Relaxed structures: Pb3SSeTe

Films of Pb3SSeTe were cut with (010) or (110) faces. Each has the bulk's composition, and bare surfaces. Indices refer to the conventional cell of the ordered crystal (P21/m). The in-plane lattice was held at the bulk's, and all atoms relaxed.

Pb3SSeTe (P21/m), relaxed in PBEsol:
{"group": "P2_1/m", "cell": {"a": 8.35, "b": 4.347, "c": 10.821, "beta": 101.06}, "sites": [["Pb", "2e", 0.0407, 0.75, 0.339], ["Pb", "2e", 0.321, 0.75, 0.0531], ["Pb", "2e", 0.3945, 0.25, 0.6134], ["S", "2e", 0.1623, 0.75, 0.5886], ["Se", "2e", 0.3378, 0.25, 0.8729], ["Te", "2e", 0.3132, 0.25, 0.2905]]}

The (010) surface of Pb3SSeTe (P21/m), 8.7 Å film, relaxed in HSE06:
24
Lattice="11.0495 0.6127 0 -1.1654 8.715 0 0 0 19.521" pbc="T T F"
Se 0.34 5.71 6.274
Pb 4.171 0.982 6.499
Te 6.674 5.935 6.534
S 6.7 1.586 6.612
Pb 0.41 3.01 6.59
Pb 3.335 5.782 6.556
Te 3.06 3.249 8.287
Pb 6.621 3.588 8.436
Pb 9.504 6.35 8.361
S 3.344 7.763 8.398
Pb 6.037 8.265 8.408
Se 9.584 3.545 8.694
Se 0.3 5.782 10.827
Pb 3.847 1.062 11.113
S 6.54 1.565 11.123
Pb 3.263 5.74 11.085
Pb 0.38 2.978 11.16
Te 6.824 6.078 11.234
Pb 9.474 6.318 12.931
S 3.184 7.742 12.909
Te 3.21 3.392 12.987
Pb 6.549 3.545 12.965
Pb 5.713 8.345 13.022
Se 9.544 3.618 13.247

The (010) surface of Pb3SSeTe (P21/m), 8.7 Å film, relaxed in PBEsol:
24
Lattice="10.8224 -0.0007 0 -1.6 8.1976 0 0 0 19.521" pbc="T T F"
Se 0.169 5.379 6.228
S 6.142 1.395 6.548
Te 6.465 5.569 6.558
Pb 3.721 0.369 6.665
Pb -0.103 2.677 6.65
Pb 3.017 5.008 6.659
Te 2.471 2.552 8.446
Pb 9.107 5.628 8.371
Pb 5.608 7.861 8.375
Pb 6.012 3.273 8.475
S 3.022 6.875 8.578
Se 8.901 2.831 8.785
Se 0.322 5.366 10.736
S 6.2 1.322 10.943
Pb 3.211 4.923 11.046
Pb 3.614 0.336 11.146
Te 6.752 5.644 11.075
Pb 0.116 2.569 11.15
Pb 6.205 3.189 12.862
Pb 9.325 5.52 12.871
Pb 5.501 7.827 12.856
Te 2.757 2.628 12.963
S 3.081 6.802 12.973
Se 9.053 2.817 13.293

The (010) surface of Pb3SSeTe (P21/m), 8.7 Å film, relaxed in r2SCAN:
24
Lattice="11.0264 0.2268 0 -1.4578 8.5427 0 0 0 19.521" pbc="T T F"
Se 0.188 5.564 6.205
Pb 3.952 0.645 6.522
S 6.444 1.466 6.54
Te 6.6 5.772 6.54
Pb 0.055 2.845 6.574
Pb 3.093 5.413 6.551
Te 2.721 2.882 8.287
Pb 9.34 5.984 8.345
Pb 6.346 3.408 8.43
S 3.124 7.344 8.437
Pb 5.781 8.092 8.358
Se 9.265 3.176 8.725
Se 0.304 5.594 10.796
S 6.445 1.426 11.084
Pb 3.223 5.362 11.091
Pb 3.788 0.677 11.163
Pb 0.228 2.785 11.176
Te 6.848 5.888 11.234
Pb 9.513 5.924 12.947
Te 2.969 2.998 12.981
Pb 6.476 3.357 12.97
S 3.124 7.303 12.981
Pb 5.617 8.125 12.999
Se 9.381 3.205 13.316

The (110) surface of Pb3SSeTe (P21/m), 7.7 Å film, relaxed in HSE06:
24
Lattice="11.0478 0.5398 0 -1.1673 9.7538 0 0 0 20.1361" pbc="T T F"
S 6.486 2.065 6.755
Pb 9.346 7.341 6.836
Pb 3.976 1.699 7.259
Pb 6.531 4.641 7.617
Se 9.569 4.762 7.614
Te 3.229 4.603 7.67
Se 0.421 7.759 8.451
Te 6.798 8.004 8.554
Pb 3.398 7.615 8.755
Pb 7.376 1.312 9.295
Pb 0.389 5.13 9.524
S 4.742 0.78 9.798
S 6.51 4.086 10.338
Pb 9.696 9.49 10.612
Pb 3.877 3.554 10.841
Pb 6.687 7.006 11.381
Te 3.287 6.616 11.582
Se 9.664 6.861 11.685
Se 1.683 0.105 12.522
Pb 3.554 9.979 12.519
Te 6.856 10.017 12.466
Pb 7.277 3.168 12.877
Pb 0.739 7.28 13.3
S 4.767 2.802 13.381

The (110) surface of Pb3SSeTe (P21/m), 7.7 Å film, relaxed in PBEsol:
24
Lattice="10.8224 -0.0006 0 -1.6 9.2789 0 0 0 20.1361" pbc="T T F"
S 6.008 1.527 6.726
Pb 8.893 6.389 6.858
Pb 3.583 1.034 7.54
Pb 5.947 4.125 7.47
Se 8.961 3.807 7.684
Te 2.705 3.918 7.851
Se 0.2 7.294 8.471
Te 6.473 7.416 8.488
Pb 3.111 6.937 8.841
Pb 7.33 1.206 9.146
Pb 0.032 4.708 9.649
S 4.785 0.395 9.953
S 6.037 3.687 10.183
Pb 9.19 8.652 10.487
Pb 3.492 2.875 10.99
Pb 6.111 6.424 11.295
Te 2.75 5.945 11.648
Se 9.023 6.067 11.666
Te 8.118 0.164 12.286
Se 1.861 0.274 12.452
Pb 7.239 3.047 12.596
Pb 3.275 9.236 12.666
Pb 0.329 6.971 13.278
S 4.814 2.554 13.41

The (110) surface of Pb3SSeTe (P21/m), 7.7 Å film, relaxed in r2SCAN:
24
Lattice="11.0264 0.2003 0 -1.4578 9.6116 0 0 0 20.1361" pbc="T T F"
S 6.206 1.802 6.714
Pb 9.155 6.879 6.813
Pb 3.747 1.314 7.424
Pb 6.203 4.393 7.513
Se 9.234 4.291 7.63
Te 2.893 4.208 7.78
Se 0.279 7.545 8.46
Te 6.668 7.784 8.485
Pb 3.2 7.272 8.823
Pb 7.4 1.241 9.177
Pb 0.103 4.928 9.584
S 4.831 0.519 9.889
S 6.271 3.924 10.247
Pb 9.541 9.125 10.552
Pb 3.702 3.201 10.959
Pb 6.444 6.782 11.313
Te 2.976 6.27 11.651
Se 9.365 6.509 11.676
Te 8.209 0.234 12.356
Se 1.868 0.151 12.506
Pb 3.442 9.661 12.623
Pb 7.355 3.128 12.712
Pb 0.489 7.175 13.323
S 4.896 2.64 13.422
